Crystal record: WVS2Se2 (P-3m1)

This crystal was derived from WMoS2Se2 (P-3m1; itself made from WS2 by substitution) by replacing Mo by V.

VASP relaxed the cell in PBE+D3(BJ), with PBE PAW potentials (S, V_sv, Se, W_sv), a 500 eV cutoff, Gaussian smearing of 0.1 eV.

Computing times, on virtual CPUs of a shared server
Method | k-points | One run
PBE+D3(BJ) (VASP) | 12×12×1 | 3.6 min on 4 CPUs
One run is the wall time to compute the 12-atom cell from scratch, at fixed geometry with those k-points, plus any analysis of its bands, orbitals and charges, which differs between methods.

The density of states is a broadened average over interpolated bands, and can be 20% or more from the value at the Fermi level itself. The formation energy's elemental references include the S8 molecule. The spins were started parallel, and another order may lie lower.

data_WVS2Se2
_symmetry_space_group_name_H-M 'P-3m1'
_symmetry_Int_Tables_number 164
_cell_length_a 3.214
_cell_length_b 3.214
_cell_length_c 24.501
_cell_angle_alpha 90
_cell_angle_beta 90
_cell_angle_gamma 120
loop_
_atom_site_label
_atom_site_fract_x
_atom_site_fract_y
_atom_site_fract_z
S1 0.3333 0.6667 0.4422
S2 0.6667 0.3333 0.1952
Se1 0.3333 0.6667 0.3168
Se2 0.6667 0.3333 0.062
V1 0.6667 0.3333 0.3845
W1 0.3333 0.6667 0.1323

Property | PBE+D3(BJ)
Formation energy (eV/atom) | −0.791
Spin moment per atom (μB) | 0.14
Volume per atom (Å³) | 18.27
Density of states within 0.4 eV of E_F (states/eV per atom) | 0.25

It has no band gap in PBE+D3(BJ), and the states at the Fermi level are mainly V d.